Relaxed structures: Ti2GaC

Superlattices of Ti2GaC and Ti2GaGe were built with (0001) interfaces. Each has n planes of C and then n of Ge, and n was varied. Each stands free: its atoms and lattice relaxed, so the two kinds of layer share one in-plane lattice. The two pure crystals are given unstrained, in the same structure.

Ti2GaC (P63/mmc), relaxed in r2SCAN (VASP):
{"group": "P6_3/mmc", "cell": {"a": 3.071, "c": 13.364}, "sites": [["C", "2a", 0, 0, 0], ["Ga", "2c", "1/3", "2/3", 0.25], ["Ti", "4f", "1/3", "2/3", 0.5857]]}

Ti4Ga2GeC (P-3m1), 1 + 1 superlattice, relaxed in PBEsol (VASP):
{"group": "P-3m1", "cell": {"a": 2.989, "c": 15.253}, "sites": [["C", "1b", 0, 0, 0.5], ["Ga", "2d", "1/3", "2/3", 0.2797], ["Ge", "1a", 0, 0, 0], ["Ti", "2d", "1/3", "2/3", 0.5759], ["Ti", "2d", "1/3", "2/3", 0.8608]]}

Ti4Ga2GeC (P-6m2), 2 + 2 superlattice, relaxed in PBEsol (VASP):
{"group": "P-6m2", "cell": {"a": 2.996, "c": 30.379}, "sites": [["C", "2g", 0, 0, 0.3897], ["Ga", "1c", "1/3", "2/3", 0], ["Ga", "1d", "1/3", "2/3", 0.5], ["Ga", "2i", "2/3", "1/3", 0.2794], ["Ge", "2g", 0, 0, 0.1395], ["Ti", "2h", "1/3", "2/3", 0.209], ["Ti", "2h", "1/3", "2/3", 0.3517], ["Ti", "2i", "2/3", "1/3", 0.0699], ["Ti", "2i", "2/3", "1/3", 0.4276]]}

Ti2GaGe (P63/mmc), unstable to distortion according to a learned potential, relaxed in PBEsol (VASP):
{"group": "P6_3/mmc", "cell": {"a": 3.411, "c": 13.642}, "sites": [["Ga", "2c", "1/3", "2/3", 0.25], ["Ge", "2a", 0, 0, 0], ["Ti", "4f", "1/3", "2/3", 0.6136]]}
